Trigonal MoVTeSSe2 from first principles

MoVTeSSe2 was modelled from MoVS2Se2 (P3m1; itself made from MoS2 by substitution) by making a 1 + 1 superlattice of S and Te (0001) planes.

VASP relaxed the cell in rev-vdW-DF2, with PBE PAW potentials (S, V_sv, Se, Mo_sv, Te), a 500 eV cutoff, Gaussian smearing of 0.1 eV. That geometry also served for r2SCAN (VASP), LDA (Quantum ESPRESSO) and all-electron LDA (VWN) (FLEUR).

Computing times, on virtual CPUs of a shared server
Method | k-points | One run
rev-vdW-DF2 (VASP) | 12×12×3 | not given
LDA (Quantum ESPRESSO) | 12×12×3 | 3.4 min on 4 CPUs
LDA (VWN) (FLEUR) | 12×12×3 | not given
r2SCAN (VASP) | 12×12×3 | not given
One run is the wall time to compute the 6-atom cell from scratch, at fixed geometry with those k-points, plus any analysis of its bands, orbitals and charges, which differs between methods.

The density of states is a broadened average over interpolated bands, and can be 20% or more from the value at the Fermi level itself. The formation energy's elemental references include the S8 molecule. The spins were started parallel, and another order may lie lower.

The crystal is trigonal (P3m1). Its primitive cell in fractional coordinates:
a, b, c = 3.327, 3.327, 12.977 Å; α, β, γ = 90°, 90°, 120°
Te 0 0 0.3769
S 0.6667 0.3333 0.8794
V 0.6667 0.3333 0.232
Se 0.6667 0.3333 0.634
Se 0 0 0.114
Mo 0 0 0.7637

Method | Formation energy (eV/atom) | Spin moment per atom (μB) | Volume per atom (Å³) | Density of states within 0.4 eV of E_F (states/eV per atom)
rev-vdW-DF2 | −0.651 | 0.14 | 20.74 | 0.35
r2SCAN | n/a | 0.16 | n/a | 0.16
LDA | n/a | 0.12 | n/a | 0.40
LDA (VWN) | n/a | 0.10 | n/a | 0.42

It has no band gap in rev-vdW-DF2, and the states at the Fermi level are mainly V d.